Relaxed structures: ZrTiVN3

Biaxial strain was applied to ZrTiVN3 in the (0001) plane. Positive strain is tensile. The atoms and the rest of the lattice relaxed, so that the only stress is the imposed one.

ZrTiVN3 (P3m1), relaxed in revTPSS (VASP):
{"group": "P3m1", "cell": {"a": 3.066, "c": 7.415}, "sites": [["N", "1a", 0, 0, 0.8117], ["N", "1b", "1/3", "2/3", 0.5039], ["N", "1c", "2/3", "1/3", 0.1828], ["Ti", "1a", 0, 0, 0.3473], ["V", "1c", "2/3", "1/3", 0.6592], ["Zr", "1b", "1/3", "2/3", 0.9951]]}

ZrTiVN3 (P3m1), +0.8% biaxial strain in the (0001) plane, relaxed in r2SCAN (VASP):
{"group": "P3m1", "cell": {"a": 3.092, "c": 7.373}, "sites": [["N", "1a", 0, 0, 0.8133], ["N", "1b", "1/3", "2/3", 0.5027], ["N", "1c", "2/3", "1/3", 0.1815], ["Ti", "1a", 0, 0, 0.3487], ["V", "1c", "2/3", "1/3", 0.6592], ["Zr", "1b", "1/3", "2/3", 0.9946]]}

ZrTiVN3 (P3m1), +0.8% biaxial strain in the (0001) plane, relaxed in PBEsol (VASP):
{"group": "P3m1", "cell": {"a": 3.065, "c": 7.326}, "sites": [["N", "1a", 0, 0, 0.811], ["N", "1b", "1/3", "2/3", 0.504], ["N", "1c", "2/3", "1/3", 0.1829], ["Ti", "1a", 0, 0, 0.3479], ["V", "1c", "2/3", "1/3", 0.659], ["Zr", "1b", "1/3", "2/3", 0.9952]]}

ZrTiVN3 (P3m1), +0.8% biaxial strain in the (0001) plane, relaxed in revTPSS (VASP):
{"group": "P3m1", "cell": {"a": 3.09, "c": 7.365}, "sites": [["N", "1a", 0, 0, 0.8124], ["N", "1b", "1/3", "2/3", 0.5038], ["N", "1c", "2/3", "1/3", 0.182], ["Ti", "1a", 0, 0, 0.348], ["V", "1c", "2/3", "1/3", 0.659], ["Zr", "1b", "1/3", "2/3", 0.9947]]}

ZrTiVN3 (P3m1), +1.6% biaxial strain in the (0001) plane, relaxed in r2SCAN (VASP):
{"group": "P3m1", "cell": {"a": 3.116, "c": 7.322}, "sites": [["N", "1a", 0, 0, 0.8143], ["N", "1b", "1/3", "2/3", 0.5025], ["N", "1c", "2/3", "1/3", 0.1804], ["Ti", "1a", 0, 0, 0.35], ["V", "1c", "2/3", "1/3", 0.6588], ["Zr", "1b", "1/3", "2/3", 0.994]]}

ZrTiVN3 (P3m1), +1.6% biaxial strain in the (0001) plane, relaxed in PBEsol (VASP):
{"group": "P3m1", "cell": {"a": 3.089, "c": 7.275}, "sites": [["N", "1a", 0, 0, 0.8118], ["N", "1b", "1/3", "2/3", 0.5039], ["N", "1c", "2/3", "1/3", 0.182], ["Ti", "1a", 0, 0, 0.3487], ["V", "1c", "2/3", "1/3", 0.6587], ["Zr", "1b", "1/3", "2/3", 0.9948]]}

ZrTiVN3 (P3m1), +1.6% biaxial strain in the (0001) plane, relaxed in revTPSS (VASP):
{"group": "P3m1", "cell": {"a": 3.114, "c": 7.311}, "sites": [["N", "1a", 0, 0, 0.8132], ["N", "1b", "1/3", "2/3", 0.5037], ["N", "1c", "2/3", "1/3", 0.1812], ["Ti", "1a", 0, 0, 0.349], ["V", "1c", "2/3", "1/3", 0.6587], ["Zr", "1b", "1/3", "2/3", 0.9942]]}

ZrTiVN3 (P3m1), +2.4% biaxial strain in the (0001) plane, relaxed in r2SCAN (VASP) (doubtful):
{"group": "P3m1", "cell": {"a": 3.141, "c": 7.269}, "sites": [["N", "1a", 0, 0, 0.8154], ["N", "1b", "1/3", "2/3", 0.5021], ["N", "1c", "2/3", "1/3", 0.1793], ["Ti", "1a", 0, 0, 0.3518], ["V", "1c", "2/3", "1/3", 0.658], ["Zr", "1b", "1/3", "2/3", 0.9933]]}

ZrTiVN3 (P3m1), +2.4% biaxial strain in the (0001) plane, relaxed in PBEsol (VASP):
{"group": "P3m1", "cell": {"a": 3.113, "c": 7.222}, "sites": [["N", "1a", 0, 0, 0.8126], ["N", "1b", "1/3", "2/3", 0.5038], ["N", "1c", "2/3", "1/3", 0.1812], ["Ti", "1a", 0, 0, 0.3499], ["V", "1c", "2/3", "1/3", 0.6582], ["Zr", "1b", "1/3", "2/3", 0.9943]]}

ZrTiVN3 (P3m1), +2.4% biaxial strain in the (0001) plane, relaxed in revTPSS (VASP):
{"group": "P3m1", "cell": {"a": 3.139, "c": 7.255}, "sites": [["N", "1a", 0, 0, 0.814], ["N", "1b", "1/3", "2/3", 0.5035], ["N", "1c", "2/3", "1/3", 0.1803], ["Ti", "1a", 0, 0, 0.3504], ["V", "1c", "2/3", "1/3", 0.6582], ["Zr", "1b", "1/3", "2/3", 0.9936]]}

ZrTiVN3 (P3m1), +2.4% biaxial strain in the (0001) plane, other dimensions held, relaxed in r2SCAN (VASP):
{"group": "P3m1", "cell": {"a": 3.141, "c": 7.421}, "sites": [["N", "1a", 0, 0, 0.8154], ["N", "1b", "1/3", "2/3", 0.5021], ["N", "1c", "2/3", "1/3", 0.1795], ["Ti", "1a", 0, 0, 0.3503], ["V", "1c", "2/3", "1/3", 0.6588], ["Zr", "1b", "1/3", "2/3", 0.9939]]}

ZrTiVN3 (P3m1), +2.4% biaxial strain in the (0001) plane, other dimensions held, relaxed in PBEsol (VASP):
{"group": "P3m1", "cell": {"a": 3.113, "c": 7.375}, "sites": [["N", "1a", 0, 0, 0.8126], ["N", "1b", "1/3", "2/3", 0.5037], ["N", "1c", "2/3", "1/3", 0.1813], ["Ti", "1a", 0, 0, 0.3487], ["V", "1c", "2/3", "1/3", 0.6589], ["Zr", "1b", "1/3", "2/3", 0.9948]]}

ZrTiVN3 (P3m1), +2.4% biaxial strain in the (0001) plane, other dimensions held, relaxed in revTPSS (VASP):
{"group": "P3m1", "cell": {"a": 3.139, "c": 7.415}, "sites": [["N", "1a", 0, 0, 0.814], ["N", "1b", "1/3", "2/3", 0.5035], ["N", "1c", "2/3", "1/3", 0.1805], ["Ti", "1a", 0, 0, 0.349], ["V", "1c", "2/3", "1/3", 0.6588], ["Zr", "1b", "1/3", "2/3", 0.9942]]}
